Relaxed structures: PtBi4

Shear strain was applied to PtBi4 between [110] and [001]. The strain is the decrease of the right angle between them, in hundredths of a radian. Only the atoms relaxed in the strained cells.

PtBi4 (P4/nbm), +1.8% shear strain between [110] and [001], relaxed in PBE (VASP):
{"group": "C2/m", "cell": {"a": 9.507, "b": 9.507, "c": 6.424, "beta": 91.03}, "sites": [["Bi", "4i", 0.0697, 0, 0.7478], ["Bi", "4i", 0.0729, 0.5, 0.2536], ["Bi", "8j", 0.2479, 0.3212, 0.7471], ["Pt", "4g", 0, 0.2506, 0]]}

PtBi4 (P4/nbm), +3.6% shear strain between [110] and [001], relaxed in PBE (VASP):
{"group": "C2/m", "cell": {"a": 9.508, "b": 9.507, "c": 6.425, "beta": 92.06}, "sites": [["Bi", "4i", 0.0684, 0, 0.7486], ["Bi", "4i", 0.0748, 0.5, 0.2542], ["Bi", "8j", 0.2458, 0.3212, 0.7471], ["Pt", "4g", 0, 0.2511, 0]]}

PtBi4 (P4/nbm), +5.4% shear strain between [110] and [001], relaxed in PBE (VASP):
{"group": "C2/m", "cell": {"a": 9.51, "b": 9.507, "c": 6.426, "beta": 93.09}, "sites": [["Bi", "4i", 0.0673, 0, 0.7494], ["Bi", "4i", 0.0765, 0.5, 0.2546], ["Bi", "8j", 0.2439, 0.3212, 0.7468], ["Pt", "4g", 0, 0.2516, 0]]}
